Relaxed structures: HfZrVTe6

In HfZrVTe6, every Hf atom was replaced by Ti, Mo, Sn or Pt. Each began in the structure of HfZrVTe6, and the atoms and the lattice relaxed within its symmetry.

HfZrVTe6 (Cm), spin-polarized, relaxed in r2SCAN+rVV10:
{"group": "Cm", "cell": {"a": 15.0, "b": 3.875, "c": 9.534, "beta": 108.35}, "sites": [["Hf", "2a", 0.1703, 0.5, 0.338], ["Te", "2a", 0.0249, 0, 0.3116], ["Te", "2a", 0.1431, 0.5, 0.0238], ["Te", "2a", 0.1981, 0.5, 0.6468], ["Te", "2a", 0.3134, 0, 0.3646], ["Te", "2a", 0.3507, 0, 0.9703], ["Te", "2a", 0.4702, 0.5, 0.6839], ["V", "2a", 0.3347, 0, 0.6688], ["Zr", "2a", 0.4945, 0.5, 0.9922]]}

TiZrVTe6 (Cm), spin-polarized, relaxed in rVV10:
{"group": "Cm", "cell": {"a": 14.929, "b": 3.857, "c": 9.482, "beta": 108.47}, "sites": [["Te", "2a", 0.0287, 0, 0.3168], ["Te", "2a", 0.148, 0.5, 0.0302], ["Te", "2a", 0.1948, 0.5, 0.642], ["Te", "2a", 0.3092, 0, 0.3617], ["Te", "2a", 0.3486, 0, 0.9702], ["Te", "2a", 0.4711, 0.5, 0.6801], ["Ti", "2a", 0.17, 0.5, 0.3396], ["V", "2a", 0.3333, 0, 0.665], ["Zr", "2a", 0.4964, 0.5, 0.9944]]}

MoZrVTe6 (Cm), unstable to distortion according to a learned potential, relaxed in rVV10:
{"group": "Cm", "cell": {"a": 14.837, "b": 3.731, "c": 9.531, "beta": 109.85}, "sites": [["Mo", "2a", 0.3239, 0, 0.6468], ["Te", "2a", 0.0509, 0, 0.3042], ["Te", "2a", 0.1371, 0.5, 0.0604], ["Te", "2a", 0.185, 0.5, 0.6477], ["Te", "2a", 0.3234, 0, 0.3561], ["Te", "2a", 0.3312, 0, 0.9657], ["Te", "2a", 0.4744, 0.5, 0.6714], ["V", "2a", 0.2, 0.5, 0.3836], ["Zr", "2a", 0.474, 0.5, 0.9641]]}

SnZrVTe6 (Cm), spin-polarized, relaxed in rVV10:
{"group": "Cm", "cell": {"a": 14.966, "b": 3.964, "c": 9.51, "beta": 101.79}, "sites": [["Sn", "2a", 0.1595, 0.5, 0.336], ["Te", "2a", 0.0045, 0, 0.2967], ["Te", "2a", 0.1367, 0.5, 0.0042], ["Te", "2a", 0.2148, 0.5, 0.6639], ["Te", "2a", 0.3222, 0, 0.3883], ["Te", "2a", 0.3478, 0, 0.9741], ["Te", "2a", 0.4773, 0.5, 0.6752], ["V", "2a", 0.3467, 0, 0.6804], ["Zr", "2a", 0.4906, 0.5, 0.9812]]}

PtZrVTe6 (Cm), spin-polarized, relaxed in rVV10:
{"group": "Cm", "cell": {"a": 14.608, "b": 3.95, "c": 9.588, "beta": 109.49}, "sites": [["Pt", "2a", 0.3471, 0, 0.6791], ["Te", "2a", 0.0213, 0, 0.3153], ["Te", "2a", 0.15, 0.5, 0.0348], ["Te", "2a", 0.2091, 0.5, 0.6236], ["Te", "2a", 0.2961, 0, 0.3751], ["Te", "2a", 0.3473, 0, 0.9745], ["Te", "2a", 0.4837, 0.5, 0.6894], ["V", "2a", 0.1517, 0.5, 0.3168], ["Zr", "2a", 0.4937, 0.5, 0.9913]]}

TiZrVTe6 (Cm), held on the lattice of HfZrVTe6, spin-polarized, relaxed in r2SCAN+rVV10:
{"group": "Cm", "cell": {"a": 15.001, "b": 3.875, "c": 9.532, "beta": 108.34}, "sites": [["Te", "2a", 0.032, 0, 0.3143], ["Te", "2a", 0.145, 0.5, 0.0331], ["Te", "2a", 0.1968, 0.5, 0.6381], ["Te", "2a", 0.3061, 0, 0.3629], ["Te", "2a", 0.3513, 0, 0.9701], ["Te", "2a", 0.4693, 0.5, 0.6828], ["Ti", "2a", 0.1701, 0.5, 0.3389], ["V", "2a", 0.3336, 0, 0.6661], ["Zr", "2a", 0.4957, 0.5, 0.9936]]}

TiZrVTe6 (Cm), held on the lattice of HfZrVTe6, spin-polarized, relaxed in rVV10:
{"group": "Cm", "cell": {"a": 15.05, "b": 3.921, "c": 9.574, "beta": 107.87}, "sites": [["Te", "2a", 0.0303, 0, 0.3158], ["Te", "2a", 0.1465, 0.5, 0.0316], ["Te", "2a", 0.1964, 0.5, 0.6408], ["Te", "2a", 0.3074, 0, 0.3625], ["Te", "2a", 0.3504, 0, 0.9687], ["Te", "2a", 0.4692, 0.5, 0.6814], ["Ti", "2a", 0.1701, 0.5, 0.3401], ["V", "2a", 0.3331, 0, 0.6644], ["Zr", "2a", 0.4967, 0.5, 0.9948]]}
